Relaxed structures: La2Si2O7

A uniaxial stress strained La2Si2O7 along [010]. Positive strain is tensile. The atoms and the rest of the lattice relaxed, so that the only stress is the imposed one.

La2Si2O7 (P-1), relaxed in r2SCAN:
{"group": "P-1", "cell": {"a": 6.82, "b": 6.875, "c": 12.517, "alpha": 82.84, "beta": 88.29, "gamma": 88.88}, "sites": [["La", "2i", 0.0809, 0.8337, 0.1558], ["La", "2i", 0.2377, 0.2153, 0.3517], ["La", "2i", 0.3226, 0.7631, 0.8615], ["La", "2i", 0.3692, 0.3672, 0.6394], ["O", "2i", 0.0037, 0.8266, 0.9517], ["O", "2i", 0.0182, 0.3663, 0.6546], ["O", "2i", 0.0607, 0.4815, 0.15], ["O", "2i", 0.0766, 0.9156, 0.7086], ["O", "2i", 0.0926, 0.7833, 0.5243], ["O", "2i", 0.2937, 0.1385, 0.8385], ["O", "2i", 0.2975, 0.8521, 0.3363], ["O", "2i", 0.2994, 0.4036, 0.9827], ["O", "2i", 0.3035, 0.0971, 0.5423], ["O", "2i", 0.3072, 0.5053, 0.447], ["O", "2i", 0.3085, 0.1699, 0.1655], ["O", "2i", 0.3804, 0.8151, 0.045], ["O", "2i", 0.4026, 0.7506, 0.6531], ["O", "2i", 0.4887, 0.4622, 0.8039], ["Si", "2i", 0.1625, 0.3141, 0.0885], ["Si", "2i", 0.1635, 0.6943, 0.4118], ["Si", "2i", 0.2268, 0.8957, 0.6069], ["Si", "2i", 0.4301, 0.2844, 0.8962]]}

La2Si2O7 (P-1), relaxed in PBEsol:
{"group": "P-1", "cell": {"a": 6.781, "b": 6.833, "c": 12.445, "alpha": 82.72, "beta": 88.13, "gamma": 88.96}, "sites": [["La", "2i", 0.0797, 0.8353, 0.1559], ["La", "2i", 0.2386, 0.2162, 0.351], ["La", "2i", 0.3219, 0.7622, 0.8611], ["La", "2i", 0.3705, 0.367, 0.6395], ["O", "2i", 0.0049, 0.8278, 0.9523], ["O", "2i", 0.0203, 0.3655, 0.6562], ["O", "2i", 0.058, 0.4828, 0.1512], ["O", "2i", 0.0744, 0.9161, 0.7106], ["O", "2i", 0.0883, 0.7828, 0.5253], ["O", "2i", 0.294, 0.1379, 0.8369], ["O", "2i", 0.2991, 0.8548, 0.3358], ["O", "2i", 0.2999, 0.4079, 0.9815], ["O", "2i", 0.3046, 0.0993, 0.5412], ["O", "2i", 0.3078, 0.5043, 0.4473], ["O", "2i", 0.3103, 0.1686, 0.1654], ["O", "2i", 0.3779, 0.8168, 0.044], ["O", "2i", 0.4028, 0.7492, 0.6541], ["O", "2i", 0.4934, 0.464, 0.8024], ["Si", "2i", 0.162, 0.3151, 0.0886], ["Si", "2i", 0.1624, 0.6949, 0.4115], ["Si", "2i", 0.2259, 0.8966, 0.6074], ["Si", "2i", 0.4324, 0.2844, 0.8956]]}

La2Si2O7 (P-1), -1.5% uniaxial strain along [010], relaxed in r2SCAN:
{"group": "P-1", "cell": {"a": 6.772, "b": 6.834, "c": 12.553, "alpha": 88.04, "beta": 82.67, "gamma": 88.95}, "sites": [["La", "2i", 0.1653, 0.9167, 0.8436], ["La", "2i", 0.2213, 0.2367, 0.3496], ["La", "2i", 0.2347, 0.6773, 0.1389], ["La", "2i", 0.3675, 0.3674, 0.6397], ["O", "2i", 0.0825, 0.9234, 0.2918], ["O", "2i", 0.0999, 0.3031, 0.5406], ["O", "2i", 0.1398, 0.2942, 0.8377], ["O", "2i", 0.1435, 0.7025, 0.6637], ["O", "2i", 0.1679, 0.3076, 0.1638], ["O", "2i", 0.1736, 0.9956, 0.0476], ["O", "2i", 0.1827, 0.6185, 0.9559], ["O", "2i", 0.217, 0.9083, 0.4755], ["O", "2i", 0.2498, 0.5987, 0.3468], ["O", "2i", 0.3713, 0.0142, 0.6539], ["O", "2i", 0.4064, 0.2993, 0.9812], ["O", "2i", 0.4634, 0.4953, 0.8035], ["O", "2i", 0.482, 0.0609, 0.15], ["O", "2i", 0.4933, 0.6891, 0.5525], ["Si", "2i", 0.1035, 0.7739, 0.3937], ["Si", "2i", 0.2848, 0.4321, 0.8959], ["Si", "2i", 0.3045, 0.8353, 0.5879], ["Si", "2i", 0.3146, 0.1627, 0.0871]]}

La2Si2O7 (P-1), -1.5% uniaxial strain along [010], relaxed in PBEsol:
{"group": "P-1", "cell": {"a": 6.731, "b": 6.795, "c": 12.481, "alpha": 87.91, "beta": 82.53, "gamma": 89.02}, "sites": [["La", "2i", 0.1639, 0.9177, 0.8435], ["La", "2i", 0.2229, 0.2373, 0.3486], ["La", "2i", 0.2354, 0.6779, 0.1394], ["La", "2i", 0.3673, 0.3686, 0.6398], ["O", "2i", 0.0821, 0.9253, 0.2898], ["O", "2i", 0.1022, 0.3041, 0.5394], ["O", "2i", 0.1394, 0.2945, 0.836], ["O", "2i", 0.1406, 0.7011, 0.6643], ["O", "2i", 0.1662, 0.3094, 0.1636], ["O", "2i", 0.1725, 0.9943, 0.047], ["O", "2i", 0.181, 0.6211, 0.957], ["O", "2i", 0.2174, 0.9126, 0.4745], ["O", "2i", 0.2512, 0.5983, 0.3459], ["O", "2i", 0.3707, 0.0163, 0.6554], ["O", "2i", 0.4105, 0.2997, 0.9799], ["O", "2i", 0.4652, 0.5, 0.8019], ["O", "2i", 0.483, 0.0587, 0.1514], ["O", "2i", 0.4941, 0.6884, 0.5522], ["Si", "2i", 0.1026, 0.7747, 0.3932], ["Si", "2i", 0.2847, 0.4344, 0.8953], ["Si", "2i", 0.3036, 0.8365, 0.5882], ["Si", "2i", 0.3155, 0.1624, 0.0872]]}

La2Si2O7 (P-1), -0.75% uniaxial strain along [010], relaxed in r2SCAN:
{"group": "P-1", "cell": {"a": 6.823, "b": 6.827, "c": 12.535, "alpha": 88.17, "beta": 82.76, "gamma": 88.92}, "sites": [["La", "2i", 0.1658, 0.9179, 0.8439], ["La", "2i", 0.2181, 0.2372, 0.3507], ["La", "2i", 0.2358, 0.6773, 0.1387], ["La", "2i", 0.3674, 0.3683, 0.6396], ["O", "2i", 0.0835, 0.9235, 0.2916], ["O", "2i", 0.0985, 0.3033, 0.5415], ["O", "2i", 0.139, 0.2939, 0.8381], ["O", "2i", 0.1458, 0.7025, 0.6637], ["O", "2i", 0.1689, 0.308, 0.1647], ["O", "2i", 0.1735, 0.9959, 0.048], ["O", "2i", 0.1837, 0.619, 0.9555], ["O", "2i", 0.2168, 0.9078, 0.4756], ["O", "2i", 0.2496, 0.598, 0.3468], ["O", "2i", 0.3688, 0.0163, 0.6542], ["O", "2i", 0.4049, 0.2994, 0.982], ["O", "2i", 0.4628, 0.4919, 0.8037], ["O", "2i", 0.4819, 0.0609, 0.1499], ["O", "2i", 0.4941, 0.691, 0.5527], ["Si", "2i", 0.1039, 0.7736, 0.3934], ["Si", "2i", 0.2846, 0.4311, 0.896], ["Si", "2i", 0.3052, 0.8359, 0.588], ["Si", "2i", 0.3144, 0.1625, 0.0878]]}

La2Si2O7 (P-1), -0.75% uniaxial strain along [010], relaxed in PBEsol:
{"group": "P-1", "cell": {"a": 6.782, "b": 6.789, "c": 12.464, "alpha": 88.05, "beta": 82.65, "gamma": 88.98}, "sites": [["La", "2i", 0.1643, 0.919, 0.8438], ["La", "2i", 0.2191, 0.238, 0.3499], ["La", "2i", 0.2367, 0.6779, 0.139], ["La", "2i", 0.3672, 0.3697, 0.6397], ["O", "2i", 0.0832, 0.9255, 0.2896], ["O", "2i", 0.1006, 0.3044, 0.5405], ["O", "2i", 0.1383, 0.2942, 0.8365], ["O", "2i", 0.1431, 0.7012, 0.6642], ["O", "2i", 0.1674, 0.3098, 0.1646], ["O", "2i", 0.1723, 0.9946, 0.0474], ["O", "2i", 0.1819, 0.6216, 0.9564], ["O", "2i", 0.2173, 0.9121, 0.4746], ["O", "2i", 0.2511, 0.5977, 0.3459], ["O", "2i", 0.3681, 0.0185, 0.6558], ["O", "2i", 0.409, 0.2998, 0.9808], ["O", "2i", 0.4645, 0.4964, 0.8023], ["O", "2i", 0.4832, 0.0584, 0.1512], ["O", "2i", 0.4951, 0.6903, 0.5525], ["Si", "2i", 0.1031, 0.7744, 0.3929], ["Si", "2i", 0.2843, 0.4333, 0.8955], ["Si", "2i", 0.3045, 0.8372, 0.5883], ["Si", "2i", 0.3153, 0.1622, 0.0879]]}

La2Si2O7 (P-1), +0.75% uniaxial strain along [010], relaxed in r2SCAN:
{"group": "P-1", "cell": {"a": 6.814, "b": 6.927, "c": 12.499, "alpha": 82.92, "beta": 88.4, "gamma": 88.83}, "sites": [["La", "2i", 0.0796, 0.8331, 0.1556], ["La", "2i", 0.2382, 0.2125, 0.3527], ["La", "2i", 0.3223, 0.7619, 0.8616], ["La", "2i", 0.3702, 0.3668, 0.6392], ["O", "2i", 0.0033, 0.8267, 0.9513], ["O", "2i", 0.02, 0.3638, 0.655], ["O", "2i", 0.0603, 0.481, 0.15], ["O", "2i", 0.0765, 0.9148, 0.7088], ["O", "2i", 0.093, 0.7835, 0.5242], ["O", "2i", 0.2935, 0.138, 0.839], ["O", "2i", 0.2975, 0.85, 0.3364], ["O", "2i", 0.2996, 0.4022, 0.9834], ["O", "2i", 0.3037, 0.0957, 0.5431], ["O", "2i", 0.3055, 0.5048, 0.4468], ["O", "2i", 0.3092, 0.1711, 0.1664], ["O", "2i", 0.3797, 0.8138, 0.0455], ["O", "2i", 0.4031, 0.7507, 0.6531], ["O", "2i", 0.4855, 0.4615, 0.8041], ["Si", "2i", 0.1624, 0.3138, 0.0892], ["Si", "2i", 0.1629, 0.6938, 0.4117], ["Si", "2i", 0.2271, 0.8953, 0.6071], ["Si", "2i", 0.4293, 0.2843, 0.8963]]}

La2Si2O7 (P-1), +0.75% uniaxial strain along [010], relaxed in PBEsol:
{"group": "P-1", "cell": {"a": 6.775, "b": 6.885, "c": 12.427, "alpha": 82.82, "beta": 88.24, "gamma": 88.91}, "sites": [["La", "2i", 0.0783, 0.8347, 0.1556], ["La", "2i", 0.2392, 0.2132, 0.352], ["La", "2i", 0.3216, 0.7608, 0.8614], ["La", "2i", 0.3714, 0.3666, 0.6393], ["O", "2i", 0.0044, 0.828, 0.9519], ["O", "2i", 0.0221, 0.363, 0.6566], ["O", "2i", 0.0574, 0.4824, 0.1511], ["O", "2i", 0.0742, 0.9153, 0.7109], ["O", "2i", 0.0887, 0.783, 0.5252], ["O", "2i", 0.2939, 0.1372, 0.8374], ["O", "2i", 0.2992, 0.8527, 0.3359], ["O", "2i", 0.3001, 0.4065, 0.9823], ["O", "2i", 0.3049, 0.0979, 0.5421], ["O", "2i", 0.306, 0.5036, 0.447], ["O", "2i", 0.3111, 0.1699, 0.1662], ["O", "2i", 0.3772, 0.8156, 0.0445], ["O", "2i", 0.4032, 0.7493, 0.6541], ["O", "2i", 0.4902, 0.4633, 0.8026], ["Si", "2i", 0.1618, 0.6943, 0.4114], ["Si", "2i", 0.162, 0.3149, 0.0892], ["Si", "2i", 0.2262, 0.8962, 0.6077], ["Si", "2i", 0.4315, 0.2841, 0.8957]]}

La2Si2O7 (P-1), +1.5% uniaxial strain along [010], relaxed in r2SCAN:
{"group": "P-1", "cell": {"a": 6.807, "b": 6.977, "c": 12.481, "alpha": 82.98, "beta": 88.5, "gamma": 88.79}, "sites": [["La", "2i", 0.0783, 0.8323, 0.1553], ["La", "2i", 0.2386, 0.2102, 0.3535], ["La", "2i", 0.3219, 0.7606, 0.8617], ["La", "2i", 0.3711, 0.3663, 0.639], ["O", "2i", 0.0028, 0.8268, 0.9511], ["O", "2i", 0.0217, 0.3615, 0.6554], ["O", "2i", 0.0598, 0.4802, 0.1501], ["O", "2i", 0.0766, 0.9141, 0.709], ["O", "2i", 0.0932, 0.7838, 0.524], ["O", "2i", 0.2934, 0.1377, 0.8394], ["O", "2i", 0.2975, 0.8482, 0.3363], ["O", "2i", 0.2998, 0.401, 0.9841], ["O", "2i", 0.3037, 0.5045, 0.4465], ["O", "2i", 0.304, 0.0944, 0.5438], ["O", "2i", 0.3101, 0.1722, 0.1671], ["O", "2i", 0.379, 0.8125, 0.0459], ["O", "2i", 0.4036, 0.7508, 0.653], ["O", "2i", 0.4827, 0.4609, 0.8042], ["Si", "2i", 0.1623, 0.6934, 0.4116], ["Si", "2i", 0.1624, 0.3135, 0.0897], ["Si", "2i", 0.2274, 0.895, 0.6072], ["Si", "2i", 0.4286, 0.2842, 0.8964]]}

La2Si2O7 (P-1), +1.5% uniaxial strain along [010], relaxed in PBEsol:
{"group": "P-1", "cell": {"a": 6.768, "b": 6.935, "c": 12.411, "alpha": 82.9, "beta": 88.32, "gamma": 88.86}, "sites": [["La", "2i", 0.0767, 0.8342, 0.1554], ["La", "2i", 0.24, 0.2101, 0.3531], ["La", "2i", 0.3212, 0.759, 0.8616], ["La", "2i", 0.3723, 0.3662, 0.6392], ["O", "2i", 0.0036, 0.8283, 0.9516], ["O", "2i", 0.0237, 0.3605, 0.657], ["O", "2i", 0.0563, 0.482, 0.1507], ["O", "2i", 0.0739, 0.9146, 0.7111], ["O", "2i", 0.0889, 0.7833, 0.5251], ["O", "2i", 0.2939, 0.1367, 0.8379], ["O", "2i", 0.2993, 0.8507, 0.336], ["O", "2i", 0.3005, 0.4051, 0.983], ["O", "2i", 0.3042, 0.503, 0.4468], ["O", "2i", 0.3052, 0.0963, 0.5431], ["O", "2i", 0.312, 0.1716, 0.1671], ["O", "2i", 0.3763, 0.8144, 0.045], ["O", "2i", 0.4034, 0.7492, 0.6542], ["O", "2i", 0.4874, 0.4624, 0.8027], ["Si", "2i", 0.1613, 0.6938, 0.4113], ["Si", "2i", 0.162, 0.3147, 0.0899], ["Si", "2i", 0.2263, 0.8957, 0.608], ["Si", "2i", 0.4309, 0.2838, 0.8958]]}

La2Si2O7 (P-1), +1.5% uniaxial strain along [010], other dimensions held, relaxed in r2SCAN:
{"group": "P-1", "cell": {"a": 6.82, "b": 6.978, "c": 12.519, "alpha": 82.74, "beta": 88.29, "gamma": 88.86}, "sites": [["La", "2i", 0.0788, 0.8327, 0.1552], ["La", "2i", 0.2388, 0.2107, 0.3533], ["La", "2i", 0.3223, 0.761, 0.8617], ["La", "2i", 0.3701, 0.3662, 0.6389], ["O", "2i", 0.0029, 0.8266, 0.9505], ["O", "2i", 0.0203, 0.3607, 0.655], ["O", "2i", 0.0605, 0.4811, 0.1495], ["O", "2i", 0.0763, 0.9135, 0.7087], ["O", "2i", 0.0944, 0.7833, 0.5241], ["O", "2i", 0.2931, 0.1377, 0.8398], ["O", "2i", 0.2984, 0.8493, 0.3364], ["O", "2i", 0.2994, 0.4011, 0.9835], ["O", "2i", 0.3033, 0.0952, 0.5435], ["O", "2i", 0.3042, 0.5048, 0.4465], ["O", "2i", 0.3096, 0.1729, 0.1669], ["O", "2i", 0.3796, 0.8116, 0.0461], ["O", "2i", 0.4036, 0.7517, 0.653], ["O", "2i", 0.482, 0.4612, 0.8036], ["Si", "2i", 0.1623, 0.3139, 0.0896], ["Si", "2i", 0.1632, 0.694, 0.4117], ["Si", "2i", 0.2274, 0.8949, 0.6071], ["Si", "2i", 0.4283, 0.2844, 0.8961]]}

La2Si2O7 (P-1), +1.5% uniaxial strain along [010], other dimensions held, relaxed in PBEsol:
{"group": "P-1", "cell": {"a": 6.781, "b": 6.936, "c": 12.448, "alpha": 82.61, "beta": 88.14, "gamma": 88.95}, "sites": [["La", "2i", 0.0774, 0.8344, 0.1553], ["La", "2i", 0.2399, 0.2111, 0.3528], ["La", "2i", 0.3216, 0.7597, 0.8615], ["La", "2i", 0.3714, 0.366, 0.639], ["O", "2i", 0.0038, 0.828, 0.9511], ["O", "2i", 0.0224, 0.3598, 0.6567], ["O", "2i", 0.0575, 0.4826, 0.1504], ["O", "2i", 0.074, 0.914, 0.7108], ["O", "2i", 0.09, 0.7829, 0.5252], ["O", "2i", 0.2934, 0.1368, 0.8384], ["O", "2i", 0.3, 0.4055, 0.9824], ["O", "2i", 0.3002, 0.8519, 0.336], ["O", "2i", 0.3044, 0.0973, 0.5426], ["O", "2i", 0.3047, 0.5035, 0.4467], ["O", "2i", 0.3115, 0.172, 0.1668], ["O", "2i", 0.377, 0.8134, 0.0451], ["O", "2i", 0.4036, 0.7501, 0.654], ["O", "2i", 0.4866, 0.4628, 0.802], ["Si", "2i", 0.1618, 0.3151, 0.0896], ["Si", "2i", 0.1621, 0.6945, 0.4114], ["Si", "2i", 0.2263, 0.8957, 0.6078], ["Si", "2i", 0.4305, 0.2842, 0.8956]]}
